Computed properties of CoPt3 (Pmmn)

CoPt3 was derived from CoNi3 (Pmmn) by replacing Ni by Pt.

We optimised the atoms and lattice with plane-wave PBEsol in Quantum ESPRESSO, keeping the symmetry. We then ran LDA (VASP) on the result. For comparison we relaxed it with the machine-learned potential SevenNet-l3i5.

Computing times, on virtual CPUs of a shared Intel Xeon server
Method | k-points | One run
PBEsol (Quantum ESPRESSO) | 9×8×9 | 3.2 min on 16 CPUs
LDA (VASP) | 9×8×9 | not given
OFR2 (VASP) | 9×8×9 | not given
SevenNet-l3i5 | n/a | under 1 s on 1 CPU
PBEsol+DMFT (w2dynamics) | 8×8×6 | not given
One run is the wall time to compute the 8-atom cell from scratch, at fixed geometry with those k-points, plus any analysis of its bands, orbitals and charges, which differs between methods. DMFT's k-points and times are for primitive cells, which can have fewer atoms, and one run covers its bands and all the iterations of its loop.

Bulk CoPt3 was computed with parallel spins. At its relaxed geometry under PBEsol, one antiparallel start ends about 115 meV per magnetic atom higher, and no other order was tried.

The crystal is orthorhombic (Pmmn). Its primitive cell in JSON:
{"lattice_angstrom": [[4.4449, 0.0, 0.0], [0.0, 5.3927, 0.0], [0.0, 0.0, 4.7048]], "species": ["Co", "Co", "Pt", "Pt", "Pt", "Pt", "Pt", "Pt"], "fractional": [[0.5, 0.5, 0.1664], [0.0, 0.0, 0.8336], [0.5, 0.0, 0.1578], [0.0, 0.5, 0.8422], [0.5, 0.2523, 0.6663], [0.0, 0.2477, 0.3337], [0.5, 0.7477, 0.6663], [0.0, 0.7523, 0.3337]]}

Property | PBEsol | SevenNet-l3i5 | LDA
Formation energy (eV/atom) | −0.003 | −0.069 | n/a
Spin moment per atom (μB) | 0.78 | n/a | 0.73
Volume per atom (Å³) | 14.10 | 14.70 | n/a
Bulk modulus (GPa) | n/a | 246 | n/a

It has no band gap in PBEsol, and the states at the Fermi level are mainly Pt d and Co d. Dynamical mean-field theory (PBEsol+DMFT in w2dynamics; U = 7.3 eV and J = 0.88 eV on Co d) describes the paramagnet at 600 K. Such results depend on U and J. The paramagnet is a metal whose quasiparticles are damped, so its mass enhancement is rough. It has a mass enhancement of 2.4 and unscreened d moments of up to 1.5 μB.

A sample of this composition has been made, with a cell that fits Fm-3m (Wiekhorst et al., 2003).

At 0 K, SevenNet-l3i5 finds no imaginary vibration in a supercell of 64 atoms.